Computed properties of Zr3Li2NiAl3 (P-62c)

Zr3Li2NiAl3 was built from ZrNiAl (P-62m) by replacing 66.7% of the Ni by Li in an ordered pattern.

VASP relaxed the cell in PBE, with PBE PAW potentials (Li_sv, Al, Ni, Zr_sv), a 520 eV cutoff, Gaussian smearing of 0.1 eV. That geometry also served for r2SCAN (VASP).

Computing times, on virtual CPUs of a shared server
Method | k-points | One run
PBE (VASP) | 6×6×5 | 2.3 min on 4 CPUs
r2SCAN (VASP) | 6×6×5 | 7.6 min on 4 CPUs
One run is the wall time to compute the 18-atom cell from scratch, at fixed geometry with those k-points, plus any analysis of its bands, orbitals and charges, which differs between methods.

The density of states is a broadened average over interpolated bands, and can be 20% or more from the value at the Fermi level itself. The properties listed below are for a state with no moment on Ni.

Formation energy (eV/atom): PBE gives −0.292
Volume per atom (Å³): PBE gives 16.85
Density of states within 0.4 eV of E_F (states/eV per atom): PBE gives 0.59, r2SCAN gives 0.54

It has no band gap in PBE. The machine-learned potential SevenNet-0 has no result, as it relaxes the crystal to another structure.

The crystal is hexagonal, P-62c (No. 190), with a = 7.360 Å, c = 6.466 Å. Its sites are Al 6h (0.0051, 0.2727, 1/4); Li 2a (0, 0, 0), 2d (2/3, 1/3, 1/4); Ni 2c (1/3, 2/3, 1/4); Zr 6g (0, 0.6025, 0).